Relaxed structures: Mg5Au

In Mg5Au, every Au atom was replaced by In or Pb. Each began in the structure of Mg5Au, and the atoms and the lattice relaxed within its symmetry.

Mg5Au (R32), relaxed in LAK (VASP):
{"group": "R32", "cell": {"a": 5.32, "c": 14.745}, "sites": [["Au", "3a", 0, 0, 0], ["Mg", "6c", 0, 0, 0.336], ["Mg", "9e", 0, 0.6544, 0.5]]}

Mg5In (R32), relaxed in PBE (Quantum ESPRESSO):
{"group": "R32", "cell": {"a": 5.484, "c": 15.881}, "sites": [["In", "3a", 0, 0, 0], ["Mg", "6c", 0, 0, 0.3325], ["Mg", "9e", 0, 0.667, 0.5]]}

Mg5Pb (R32), relaxed in r2SCAN (VASP):
{"group": "R32", "cell": {"a": 5.558, "c": 15.707}, "sites": [["Mg", "6c", 0, 0, 0.3316], ["Mg", "9e", 0, 0.6693, 0.5], ["Pb", "3a", 0, 0, 0]]}

Mg5Pb (R32), relaxed in PBE (Quantum ESPRESSO):
{"group": "R32", "cell": {"a": 5.612, "c": 15.852}, "sites": [["Mg", "6c", 0, 0, 0.3313], ["Mg", "9e", 0, 0.6709, 0.5], ["Pb", "3a", 0, 0, 0]]}

Mg5Pb (R32), relaxed in LAK (VASP):
{"group": "R32", "cell": {"a": 5.587, "c": 15.78}, "sites": [["Mg", "6c", 0, 0, 0.331], ["Mg", "9e", 0, 0.6715, 0.5], ["Pb", "3a", 0, 0, 0]]}

Mg5Pb (R32), held on the lattice of Mg5Au, relaxed in r2SCAN (VASP):
{"group": "R32", "cell": {"a": 5.301, "c": 14.675}, "sites": [["Mg", "6c", 0, 0, 0.3318], ["Mg", "9e", 0, 0.6695, 0.5], ["Pb", "3a", 0, 0, 0]]}

Mg5Pb (R32), held on the lattice of Mg5Au, relaxed in PBE (Quantum ESPRESSO):
{"group": "R32", "cell": {"a": 5.348, "c": 14.817}, "sites": [["Mg", "6c", 0, 0, 0.3314], ["Mg", "9e", 0, 0.6711, 0.5], ["Pb", "3a", 0, 0, 0]]}
